Relaxed structures: HgZn5Te6

In HgZn5Te6, every Te atom was replaced by S or Se. Each began in the structure of HgZn5Te6, and the atoms and the lattice relaxed within its symmetry.

HgZn5Te6 (C222), relaxed in PBEsol (our DFT code):
{"group": "C222", "cell": {"a": 6.137, "b": 18.411, "c": 6.138}, "sites": [["Hg", "2d", 0, 0, 0.5], ["Te", "4k", 0.25, 0.25, 0.7459], ["Te", "8l", 0.2393, 0.4121, 0.2375], ["Zn", "2b", 0, 0.5, 0], ["Zn", "4g", 0, 0.1697, 0], ["Zn", "4h", 0, 0.3324, 0.5]]}

HgZn5Te6 (C222), relaxed in optPBE-vdW (VASP):
{"group": "C222", "cell": {"a": 6.288, "b": 18.863, "c": 6.287}, "sites": [["Hg", "2d", 0, 0, 0.5], ["Te", "4k", 0.25, 0.25, 0.7458], ["Te", "8l", 0.2388, 0.412, 0.2372], ["Zn", "2b", 0, 0.5, 0], ["Zn", "4g", 0, 0.1697, 0], ["Zn", "4h", 0, 0.3323, 0.5]]}

HgZn5S6 (C222), relaxed in PBEsol (our DFT code):
{"group": "C222", "cell": {"a": 5.439, "b": 16.317, "c": 5.44}, "sites": [["Hg", "2d", 0, 0, 0.5], ["S", "4k", 0.25, 0.25, 0.7457], ["S", "8l", 0.2354, 0.4105, 0.2337], ["Zn", "2b", 0, 0.5, 0], ["Zn", "4g", 0, 0.1704, 0], ["Zn", "4h", 0, 0.3316, 0.5]]}

HgZn5S6 (C222), relaxed in optPBE-vdW (VASP):
{"group": "C222", "cell": {"a": 5.557, "b": 16.67, "c": 5.558}, "sites": [["Hg", "2d", 0, 0, 0.5], ["S", "4k", 0.25, 0.25, 0.7455], ["S", "8l", 0.2346, 0.4102, 0.2329], ["Zn", "2b", 0, 0.5, 0], ["Zn", "4g", 0, 0.1704, 0], ["Zn", "4h", 0, 0.3315, 0.5]]}

HgZn5Se6 (C222), relaxed in PBEsol (our DFT code):
{"group": "C222", "cell": {"a": 5.714, "b": 17.141, "c": 5.715}, "sites": [["Hg", "2d", 0, 0, 0.5], ["Se", "4k", 0.25, 0.25, 0.7457], ["Se", "8l", 0.2367, 0.411, 0.2348], ["Zn", "2b", 0, 0.5, 0], ["Zn", "4g", 0, 0.1702, 0], ["Zn", "4h", 0, 0.3319, 0.5]]}

HgZn5Se6 (C222), relaxed in optPBE-vdW (VASP):
{"group": "C222", "cell": {"a": 5.85, "b": 17.553, "c": 5.852}, "sites": [["Hg", "2d", 0, 0, 0.5], ["Se", "4k", 0.25, 0.25, 0.745], ["Se", "8l", 0.2363, 0.4108, 0.2341], ["Zn", "2b", 0, 0.5, 0], ["Zn", "4g", 0, 0.1706, 0], ["Zn", "4h", 0, 0.3322, 0.5]]}
